Relaxed structures: In2CF2

In In2CF2, every In atom was replaced by Sc or La. Each began in the structure of In2CF2, and the atoms and the lattice relaxed within its symmetry.

In2CF2 (P-3m1), relaxed in rVV10 (our DFT code):
{"group": "P-3m1", "cell": {"a": 3.654, "c": 5.987}, "sites": [["C", "1a", 0, 0, 0], ["F", "2d", "1/3", "2/3", 0.6102], ["In", "2d", "1/3", "2/3", 0.2026]]}

In2CF2 (P-3m1), relaxed in r2SCAN+SOC (our DFT code):
{"group": "P-3m1", "cell": {"a": 3.581, "c": 5.897}, "sites": [["C", "1a", 0, 0, 0], ["F", "2d", "1/3", "2/3", 0.6098], ["In", "2d", "1/3", "2/3", 0.2011]]}

In2CF2 (P-3m1), relaxed in HISS+SOC (our DFT code):
{"group": "P-3m1", "cell": {"a": 3.518, "c": 5.965}, "sites": [["C", "1a", 0, 0, 0], ["F", "2d", "1/3", "2/3", 0.6143], ["In", "2d", "1/3", "2/3", 0.196]]}

In2CF2 (P-3m1), relaxed in HSE06 (VASP):
{"group": "P-3m1", "cell": {"a": 3.559, "c": 5.963}, "sites": [["C", "1a", 0, 0, 0], ["F", "2d", "1/3", "2/3", 0.6131], ["In", "2d", "1/3", "2/3", 0.1967]]}

Sc2CF2 (P-3m1), relaxed in r2SCAN (our DFT code) (doubtful):
{"group": "P-3m1", "cell": {"a": 3.291, "c": 6.695}, "sites": [["C", "1a", 0, 0, 0], ["F", "2d", "1/3", "2/3", 0.6472], ["Sc", "2d", "1/3", "2/3", 0.1883]]}

Sc2CF2 (P-3m1), relaxed in PBEsol (Quantum ESPRESSO):
{"group": "P-3m1", "cell": {"a": 3.254, "c": 6.95}, "sites": [["C", "1a", 0, 0, 0], ["F", "2d", "1/3", "2/3", 0.6593], ["Sc", "2d", "1/3", "2/3", 0.181]]}

Sc2CF2 (P-3m1), relaxed in r2SCAN+SOC (our DFT code):
{"group": "P-3m1", "cell": {"a": 3.291, "c": 6.696}, "sites": [["C", "1a", 0, 0, 0], ["F", "2d", "1/3", "2/3", 0.6472], ["Sc", "2d", "1/3", "2/3", 0.1883]]}

Sc2CF2 (P-3m1), relaxed in HISS+SOC (our DFT code):
{"group": "P-3m1", "cell": {"a": 3.274, "c": 7.055}, "sites": [["C", "1a", 0, 0, 0], ["F", "2d", "1/3", "2/3", 0.6648], ["Sc", "2d", "1/3", "2/3", 0.1769]]}

Sc2CF2 (P-3m1), relaxed in HSE06 (VASP):
{"group": "P-3m1", "cell": {"a": 3.284, "c": 7.074}, "sites": [["C", "1a", 0, 0, 0], ["F", "2d", "1/3", "2/3", 0.6637], ["Sc", "2d", "1/3", "2/3", 0.1775]]}

La2CF2 (P-3m1), relaxed in PBEsol (Quantum ESPRESSO):
{"group": "P-3m1", "cell": {"a": 3.9, "c": 6.716}, "sites": [["C", "1a", 0, 0, 0], ["F", "2d", "1/3", "2/3", 0.6153], ["La", "2d", "1/3", "2/3", 0.219]]}

La2CF2 (P-3m1), relaxed in rVV10 (our DFT code):
{"group": "P-3m1", "cell": {"a": 3.969, "c": 6.792}, "sites": [["C", "1a", 0, 0, 0], ["F", "2d", "1/3", "2/3", 0.6136], ["La", "2d", "1/3", "2/3", 0.2195]]}

La2CF2 (P-3m1), relaxed in r2SCAN+SOC (our DFT code):
{"group": "P-3m1", "cell": {"a": 3.948, "c": 6.756}, "sites": [["C", "1a", 0, 0, 0], ["F", "2d", "1/3", "2/3", 0.6134], ["La", "2d", "1/3", "2/3", 0.219]]}

La2CF2 (P-3m1), relaxed in HISS+SOC (our DFT code):
{"group": "P-3m1", "cell": {"a": 3.937, "c": 6.739}, "sites": [["C", "1a", 0, 0, 0], ["F", "2d", "1/3", "2/3", 0.6123], ["La", "2d", "1/3", "2/3", 0.218]]}

La2CF2 (P-3m1), relaxed in HSE06 (VASP):
{"group": "P-3m1", "cell": {"a": 3.932, "c": 6.776}, "sites": [["C", "1a", 0, 0, 0], ["F", "2d", "1/3", "2/3", 0.6142], ["La", "2d", "1/3", "2/3", 0.2174]]}

Sc2CF2 (P-3m1), held on the lattice of In2CF2, relaxed in r2SCAN (our DFT code):
{"group": "P-3m1", "cell": {"a": 3.582, "c": 5.896}, "sites": [["C", "1a", 0, 0, 0], ["F", "2d", "1/3", "2/3", 0.6189], ["Sc", "2d", "1/3", "2/3", 0.2104]]}

Sc2CF2 (P-3m1), held on the lattice of In2CF2, relaxed in PBEsol (Quantum ESPRESSO):
{"group": "P-3m1", "cell": {"a": 3.569, "c": 5.947}, "sites": [["C", "1a", 0, 0, 0], ["F", "2d", "1/3", "2/3", 0.6232], ["Sc", "2d", "1/3", "2/3", 0.2078]]}

Sc2CF2 (P-3m1), held on the lattice of In2CF2, relaxed in rVV10 (our DFT code):
{"group": "P-3m1", "cell": {"a": 3.654, "c": 5.989}, "sites": [["C", "1a", 0, 0, 0], ["F", "2d", "1/3", "2/3", 0.6205], ["Sc", "2d", "1/3", "2/3", 0.2093]]}

Sc2CF2 (P-3m1), held on the lattice of In2CF2, relaxed in r2SCAN+SOC (our DFT code):
{"group": "P-3m1", "cell": {"a": 3.581, "c": 5.898}, "sites": [["C", "1a", 0, 0, 0], ["F", "2d", "1/3", "2/3", 0.619], ["Sc", "2d", "1/3", "2/3", 0.2103]]}

Sc2CF2 (P-3m1), held on the lattice of In2CF2, relaxed in HISS+SOC (our DFT code):
{"group": "P-3m1", "cell": {"a": 3.52, "c": 5.958}, "sites": [["C", "1a", 0, 0, 0], ["F", "2d", "1/3", "2/3", 0.6226], ["Sc", "2d", "1/3", "2/3", 0.2059]]}

Sc2CF2 (P-3m1), held on the lattice of In2CF2, relaxed in HSE06 (VASP):
{"group": "P-3m1", "cell": {"a": 3.558, "c": 5.971}, "sites": [["C", "1a", 0, 0, 0], ["F", "2d", "1/3", "2/3", 0.6226], ["Sc", "2d", "1/3", "2/3", 0.2063]]}
